Relaxed structures: Nb2O5

In Nb2O5 at 2 GPa, every O atom was replaced by S or Se. Each began in the structure of Nb2O5, and the atoms and the lattice relaxed at 2 GPa within its symmetry.

Nb2O5 (I4/mmm), at 2 GPa, relaxed in r2SCAN (VASP):
{"group": "I4/mmm", "cell": {"a": 5.228, "c": 9.512}, "sites": [["Nb", "4e", 0, 0, 0.1973], ["O", "2a", 0, 0, 0], ["O", "8f", 0.25, 0.25, 0.25]]}

Nb2O5 (I4/mmm), at 2 GPa, relaxed in PBE (CP2K):
{"group": "I4/mmm", "cell": {"a": 5.264, "c": 9.555}, "sites": [["Nb", "4e", 0, 0, 0.1976], ["O", "2a", 0, 0, 0], ["O", "8f", 0.25, 0.25, 0.25]]}

Nb2S5 (I4/mmm), at 2 GPa, relaxed in r2SCAN (VASP):
{"group": "I4/mmm", "cell": {"a": 6.465, "c": 11.052}, "sites": [["Nb", "4e", 0, 0, 0.2037], ["S", "2a", 0, 0, 0], ["S", "8f", 0.25, 0.25, 0.25]]}

Nb2S5 (I4/mmm), at 2 GPa, relaxed in PBE (CP2K):
{"group": "I4/mmm", "cell": {"a": 6.505, "c": 10.921}, "sites": [["Nb", "4e", 0, 0, 0.2063], ["S", "2a", 0, 0, 0], ["S", "8f", 0.25, 0.25, 0.25]]}

Nb2Se5 (I4/mmm), at 2 GPa, relaxed in r2SCAN (VASP):
{"group": "I4/mmm", "cell": {"a": 6.798, "c": 11.477}, "sites": [["Nb", "4e", 0, 0, 0.2055], ["Se", "2a", 0, 0, 0], ["Se", "8f", 0.25, 0.25, 0.25]]}

Nb2Se5 (I4/mmm), at 2 GPa, relaxed in PBE (CP2K):
{"group": "I4/mmm", "cell": {"a": 6.849, "c": 11.445}, "sites": [["Nb", "4e", 0, 0, 0.2071], ["Se", "2a", 0, 0, 0], ["Se", "8f", 0.25, 0.25, 0.25]]}
